Crystal record: Cd3SSeTe (Cc)

Cd3SSeTe was modelled from Cd3SSeTe (Cm; itself made from CdS by substitution) by rearranging the S and Se atoms into a pattern of space group Cc.

How was it computed?
Structure relaxed by PBEsol in the program VASP. Also run on that structure: the hybrid HSE06@PBE (GPAW). Relaxed separately: the machine-learned potential PET-OMat-S.

Computing times, on virtual CPUs of a shared server
Method | k-points | One run
PBEsol (VASP) | 4×4×4 | not given
r2SCAN+rVV10 (VASP) | 4×4×4 | not given
HSE06@PBE (GPAW) | 2×2×2 | 2 min on 4 CPUs
PET-OMat-S | n/a | under 1 s on 1 CPU
One run is the wall time to compute the 12-atom cell from scratch, at fixed geometry with those k-points, plus any analysis of its bands, orbitals and charges, which differs between methods.

Spin-orbit coupling is left out of the properties listed below, though the crystal holds Te. The formation energy's elemental references include the S8 molecule.

Where are the atoms?
The crystal is monoclinic (Cc). Its primitive cell in POSCAR format:
Cd3SSeTe
1.0
-2.6101 -4.3443 5.5341
2.6089 -4.3406 -5.5318
7.1969 2.1721 0.0117
S Se Cd Te
2 2 6 2
Direct
0.2009 0.6278 0.6563
0.0433 0.1278 0.3411
0.7038 0.1274 0.6644
0.5381 0.6274 0.333
0.9895 0.0172 0.0123
0.4759 0.5172 0.9851
0.175 0.4881 0.3559
0.6876 0.0012 0.3483
0.3178 0.9881 0.6415
0.838 0.5012 0.6491
0.8756 0.6252 0.0015
0.3728 0.1252 0.9959

What is known of its stability?
At 0 K, PET-OMat-S finds no imaginary vibration at the zone centre.

What does the calculation predict?
Band gap (eV): PBEsol gives 0.44, HSE06@PBE gives 1.29
Formation energy (eV/atom): PBEsol gives −0.504, PET-OMat-S gives −0.563
Volume per atom (Å³): PBEsol gives 28.84, PET-OMat-S gives 30.55
Bulk modulus (GPa): PET-OMat-S gives 44
Harmonic-mean electron mass (m_e): PBEsol gives 0.061
Harmonic-mean hole mass (m_e): PBEsol gives 0.15

In PBEsol the gap is direct in this ordered cell.